Relaxed structures: TiHfNbC3

In TiHfNbC3, every Nb atom was replaced by Mo or W. Each began in the structure of TiHfNbC3, and the atoms and the lattice relaxed within its symmetry.

TiHfNbC3 (Imm2), relaxed in r2SCAN (our DFT code):
{"group": "Imm2", "cell": {"a": 3.173, "b": 4.49, "c": 9.517}, "sites": [["C", "2b", 0, 0.5, 0.3299], ["C", "2b", 0, 0.5, 0.6722], ["C", "2b", 0, 0.5, 0.9978], ["Hf", "2a", 0, 0, 0.9992], ["Nb", "2a", 0, 0, 0.6671], ["Ti", "2a", 0, 0, 0.3338]]}

TiHfNbC3 (Imm2), relaxed in PBEsol (our DFT code):
{"group": "Imm2", "cell": {"a": 3.149, "b": 4.459, "c": 9.448}, "sites": [["C", "2b", 0, 0.5, 0.3298], ["C", "2b", 0, 0.5, 0.6726], ["C", "2b", 0, 0.5, 0.9974], ["Hf", "2a", 0, 0, 0.9994], ["Nb", "2a", 0, 0, 0.6669], ["Ti", "2a", 0, 0, 0.3338]]}

TiHfNbC3 (Imm2), relaxed in AM05 (VASP):
{"group": "Imm2", "cell": {"a": 3.15, "b": 4.461, "c": 9.452}, "sites": [["C", "2b", 0, 0.5, 0.3307], ["C", "2b", 0, 0.5, 0.6724], ["C", "2b", 0, 0.5, 0.9966], ["Hf", "2a", 0, 0, 0.9994], ["Nb", "2a", 0, 0, 0.6669], ["Ti", "2a", 0, 0, 0.334]]}

TiHfNbC3 (Imm2), relaxed in mBEEF (VASP):
{"group": "Imm2", "cell": {"a": 3.154, "b": 4.466, "c": 9.469}, "sites": [["C", "2b", 0, 0.5, 0.3301], ["C", "2b", 0, 0.5, 0.6719], ["C", "2b", 0, 0.5, 0.9978], ["Hf", "2a", 0, 0, 0.9992], ["Nb", "2a", 0, 0, 0.667], ["Ti", "2a", 0, 0, 0.3339]]}

TiHfNbC3 (Imm2), relaxed in r2SCAN+SOC (our DFT code):
{"group": "Imm2", "cell": {"a": 3.171, "b": 4.489, "c": 9.514}, "sites": [["C", "2b", 0, 0.5, 0.33], ["C", "2b", 0, 0.5, 0.6721], ["C", "2b", 0, 0.5, 0.9978], ["Hf", "2a", 0, 0, 0.9992], ["Nb", "2a", 0, 0, 0.6671], ["Ti", "2a", 0, 0, 0.3338]]}

TiHfNbC3 (Imm2), relaxed in HSE06 (our DFT code):
{"group": "Imm2", "cell": {"a": 3.158, "b": 4.478, "c": 9.473}, "sites": [["C", "2b", 0, 0.5, 0.3289], ["C", "2b", 0, 0.5, 0.6733], ["C", "2b", 0, 0.5, 0.9976], ["Hf", "2a", 0, 0, 0.9992], ["Nb", "2a", 0, 0, 0.6669], ["Ti", "2a", 0, 0, 0.3339]]}

TiHfNbC3 (Imm2), relaxed in HSE12s (our DFT code):
{"group": "Imm2", "cell": {"a": 3.153, "b": 4.474, "c": 9.463}, "sites": [["C", "2b", 0, 0.5, 0.3287], ["C", "2b", 0, 0.5, 0.6737], ["C", "2b", 0, 0.5, 0.9975], ["Hf", "2a", 0, 0, 0.9993], ["Nb", "2a", 0, 0, 0.667], ["Ti", "2a", 0, 0, 0.3339]]}

TiHfNbC3 (Imm2), relaxed in vdW-DF-C09 (SIESTA):
{"group": "Imm2", "cell": {"a": 3.16, "b": 4.475, "c": 9.48}, "sites": [["C", "2b", 0, 0.5, 0.3299], ["C", "2b", 0, 0.5, 0.6728], ["C", "2b", 0, 0.5, 0.9971], ["Hf", "2a", 0, 0, 0.9994], ["Nb", "2a", 0, 0, 0.6668], ["Ti", "2a", 0, 0, 0.3339]]}

TiHfMoC3 (Imm2), relaxed in PBEsol (our DFT code):
{"group": "Imm2", "cell": {"a": 3.109, "b": 4.404, "c": 9.355}, "sites": [["C", "2b", 0, 0.5, 0.3283], ["C", "2b", 0, 0.5, 0.6734], ["C", "2b", 0, 0.5, 0.9971], ["Hf", "2a", 0, 0, 0.9992], ["Mo", "2a", 0, 0, 0.6669], ["Ti", "2a", 0, 0, 0.3351]]}

TiHfMoC3 (Imm2), relaxed in AM05 (VASP):
{"group": "Imm2", "cell": {"a": 3.104, "b": 4.398, "c": 9.339}, "sites": [["C", "2b", 0, 0.5, 0.3281], ["C", "2b", 0, 0.5, 0.6732], ["C", "2b", 0, 0.5, 0.9975], ["Hf", "2a", 0, 0, 0.9992], ["Mo", "2a", 0, 0, 0.6668], ["Ti", "2a", 0, 0, 0.3352]]}

TiHfMoC3 (Imm2), relaxed in mBEEF (VASP):
{"group": "Imm2", "cell": {"a": 3.114, "b": 4.409, "c": 9.381}, "sites": [["C", "2b", 0, 0.5, 0.3292], ["C", "2b", 0, 0.5, 0.6727], ["C", "2b", 0, 0.5, 0.9968], ["Hf", "2a", 0, 0, 0.9992], ["Mo", "2a", 0, 0, 0.6672], ["Ti", "2a", 0, 0, 0.335]]}

TiHfMoC3 (Imm2), relaxed in r2SCAN+SOC (our DFT code):
{"group": "Imm2", "cell": {"a": 3.131, "b": 4.43, "c": 9.424}, "sites": [["C", "2b", 0, 0.5, 0.3288], ["C", "2b", 0, 0.5, 0.6728], ["C", "2b", 0, 0.5, 0.997], ["Hf", "2a", 0, 0, 0.9992], ["Mo", "2a", 0, 0, 0.6674], ["Ti", "2a", 0, 0, 0.3348]]}

TiHfMoC3 (Imm2), relaxed in HSE06 (our DFT code):
{"group": "Imm2", "cell": {"a": 3.119, "b": 4.406, "c": 9.387}, "sites": [["C", "2b", 0, 0.5, 0.3279], ["C", "2b", 0, 0.5, 0.6739], ["C", "2b", 0, 0.5, 0.9965], ["Hf", "2a", 0, 0, 0.9993], ["Mo", "2a", 0, 0, 0.6673], ["Ti", "2a", 0, 0, 0.335]]}

TiHfMoC3 (Imm2), relaxed in HSE12s (our DFT code):
{"group": "Imm2", "cell": {"a": 3.113, "b": 4.399, "c": 9.374}, "sites": [["C", "2b", 0, 0.5, 0.3276], ["C", "2b", 0, 0.5, 0.6743], ["C", "2b", 0, 0.5, 0.9964], ["Hf", "2a", 0, 0, 0.9994], ["Mo", "2a", 0, 0, 0.6674], ["Ti", "2a", 0, 0, 0.335]]}

TiHfMoC3 (Imm2), relaxed in vdW-DF-C09 (SIESTA):
{"group": "Imm2", "cell": {"a": 3.121, "b": 4.421, "c": 9.394}, "sites": [["C", "2b", 0, 0.5, 0.3285], ["C", "2b", 0, 0.5, 0.6736], ["C", "2b", 0, 0.5, 0.9966], ["Hf", "2a", 0, 0, 0.9994], ["Mo", "2a", 0, 0, 0.6668], ["Ti", "2a", 0, 0, 0.3351]]}

TiHfWC3 (Imm2), relaxed in PBEsol (our DFT code):
{"group": "Imm2", "cell": {"a": 3.112, "b": 4.405, "c": 9.351}, "sites": [["C", "2b", 0, 0.5, 0.3271], ["C", "2b", 0, 0.5, 0.6731], ["C", "2b", 0, 0.5, 0.9991], ["Hf", "2a", 0, 0, 0.9984], ["Ti", "2a", 0, 0, 0.3356], ["W", "2a", 0, 0, 0.6667]]}

TiHfWC3 (Imm2), relaxed in AM05 (VASP):
{"group": "Imm2", "cell": {"a": 3.107, "b": 4.398, "c": 9.334}, "sites": [["C", "2b", 0, 0.5, 0.3273], ["C", "2b", 0, 0.5, 0.6729], ["C", "2b", 0, 0.5, 0.9991], ["Hf", "2a", 0, 0, 0.9985], ["Ti", "2a", 0, 0, 0.3357], ["W", "2a", 0, 0, 0.6665]]}

TiHfWC3 (Imm2), relaxed in mBEEF (VASP):
{"group": "Imm2", "cell": {"a": 3.113, "b": 4.405, "c": 9.362}, "sites": [["C", "2b", 0, 0.5, 0.3276], ["C", "2b", 0, 0.5, 0.6724], ["C", "2b", 0, 0.5, 0.9992], ["Hf", "2a", 0, 0, 0.9984], ["Ti", "2a", 0, 0, 0.3355], ["W", "2a", 0, 0, 0.6669]]}

TiHfWC3 (Imm2), relaxed in r2SCAN+SOC (our DFT code):
{"group": "Imm2", "cell": {"a": 3.131, "b": 4.429, "c": 9.41}, "sites": [["C", "2b", 0, 0.5, 0.3272], ["C", "2b", 0, 0.5, 0.6726], ["C", "2b", 0, 0.5, 0.9995], ["Hf", "2a", 0, 0, 0.9983], ["Ti", "2a", 0, 0, 0.3352], ["W", "2a", 0, 0, 0.6671]]}

TiHfWC3 (Imm2), relaxed in HSE06 (our DFT code):
{"group": "Imm2", "cell": {"a": 3.122, "b": 4.406, "c": 9.389}, "sites": [["C", "2b", 0, 0.5, 0.327], ["C", "2b", 0, 0.5, 0.6735], ["C", "2b", 0, 0.5, 0.9986], ["Hf", "2a", 0, 0, 0.9984], ["Ti", "2a", 0, 0, 0.3354], ["W", "2a", 0, 0, 0.6671]]}

TiHfWC3 (Imm2), relaxed in HSE12s (our DFT code):
{"group": "Imm2", "cell": {"a": 3.117, "b": 4.401, "c": 9.376}, "sites": [["C", "2b", 0, 0.5, 0.3268], ["C", "2b", 0, 0.5, 0.6739], ["C", "2b", 0, 0.5, 0.9984], ["Hf", "2a", 0, 0, 0.9984], ["Ti", "2a", 0, 0, 0.3353], ["W", "2a", 0, 0, 0.6672]]}

TiHfWC3 (Imm2), relaxed in vdW-DF-C09 (SIESTA):
{"group": "Imm2", "cell": {"a": 3.125, "b": 4.423, "c": 9.39}, "sites": [["C", "2b", 0, 0.5, 0.3272], ["C", "2b", 0, 0.5, 0.6733], ["C", "2b", 0, 0.5, 0.9986], ["Hf", "2a", 0, 0, 0.9985], ["Ti", "2a", 0, 0, 0.3356], ["W", "2a", 0, 0, 0.6667]]}
